Relaxed structures: BaCaLa2Rh

One point defect at a time was put into BaCaLa2Rh: Ba vacancy; O interstitial. The perfect cell has 30 atoms. Its lattice was held, and the atoms relaxed.

BaCaLa2Rh (P4/mmm), relaxed in PBEsol:
{"group": "P4/mmm", "cell": {"a": 5.554, "c": 5.935}, "sites": [["Ba", "1a", 0, 0, 0], ["Ca", "1c", 0.5, 0.5, 0], ["La", "2e", 0, 0.5, 0.5], ["Rh", "1d", 0.5, 0.5, 0.5]]}

A neutral Ba vacancy in BaCaLa2Rh (P4/mmm), 30-atom cell, relaxed in r2SCAN:
{"group": "C2/m", "cell": {"a": 16.58, "b": 11.272, "c": 13.401, "beta": 112.3}, "sites": [["Ba", "2b", 0, 0.5, 0], ["Ba", "4i", 0.1528, 0.5, 0.6518], ["Ba", "4i", 0.1853, 0, 0.6824], ["Ca", "4h", 0, 0.235, 0.5], ["Ca", "8j", 0.16, 0.2302, 0.1597], ["La", "4f", 0.25, 0.25, 0.5], ["La", "4i", 0.0756, 0.5, 0.3213], ["La", "4i", 0.0857, 0, 0.3383], ["La", "4i", 0.2382, 0.5, 0.9876], ["La", "8j", 0.0827, 0.2311, 0.8358], ["Rh", "4e", 0.25, 0.25, 0], ["Rh", "8j", 0.0815, 0.2481, 0.3313]]}

A neutral Ba vacancy in BaCaLa2Rh (P4/mmm), 30-atom cell, relaxed in PBEsol:
{"group": "C2/m", "cell": {"a": 16.257, "b": 11.109, "c": 13.105, "beta": 111.82}, "sites": [["Ba", "2b", 0, 0.5, 0], ["Ba", "4i", 0.1508, 0.5, 0.6482], ["Ba", "4i", 0.1872, 0, 0.684], ["Ca", "4h", 0, 0.233, 0.5], ["Ca", "8j", 0.1606, 0.2285, 0.1603], ["La", "4f", 0.25, 0.25, 0.5], ["La", "4i", 0.0735, 0.5, 0.3172], ["La", "4i", 0.0871, 0, 0.3419], ["La", "4i", 0.2336, 0.5, 0.9843], ["La", "8j", 0.0825, 0.2275, 0.8361], ["Rh", "4e", 0.25, 0.25, 0], ["Rh", "8j", 0.0816, 0.2485, 0.3314]]}

A neutral O interstitial in BaCaLa2Rh (P4/mmm), 30-atom cell, relaxed in r2SCAN:
{"group": "C2/m", "cell": {"a": 16.58, "b": 11.272, "c": 13.401, "beta": 112.3}, "sites": [["Ba", "4i", 0.0865, 0, 0.3316], ["Ba", "4i", 0.0896, 0.5, 0.3376], ["Ba", "4i", 0.2463, 0, 0.994], ["Ca", "4f", 0.25, 0.25, 0.5], ["Ca", "8j", 0.081, 0.2525, 0.8318], ["La", "2a", 0, 0, 0], ["La", "2b", 0, 0.5, 0], ["La", "4h", 0, 0.2315, 0.5], ["La", "4i", 0.1502, 0, 0.651], ["La", "4i", 0.1633, 0.5, 0.669], ["La", "8j", 0.1686, 0.2517, 0.1653], ["O", "2c", 0, 0, 0.5], ["Rh", "4g", 0, 0.2502, 0], ["Rh", "8j", 0.1655, 0.2494, 0.6652]]}

A neutral O interstitial in BaCaLa2Rh (P4/mmm), 30-atom cell, relaxed in PBEsol:
{"group": "C2/m", "cell": {"a": 16.257, "b": 11.109, "c": 13.105, "beta": 111.82}, "sites": [["Ba", "4i", 0.0897, 0, 0.3302], ["Ba", "4i", 0.0909, 0.5, 0.3378], ["Ba", "4i", 0.2466, 0, 0.9965], ["Ca", "4f", 0.25, 0.25, 0.5], ["Ca", "8j", 0.0805, 0.252, 0.8312], ["La", "2a", 0, 0, 0], ["La", "2b", 0, 0.5, 0], ["La", "4h", 0, 0.2302, 0.5], ["La", "4i", 0.1494, 0, 0.6508], ["La", "4i", 0.1624, 0.5, 0.6692], ["La", "8j", 0.169, 0.2528, 0.164], ["O", "2c", 0, 0, 0.5], ["Rh", "4g", 0, 0.2507, 0], ["Rh", "8j", 0.1667, 0.2508, 0.6662]]}
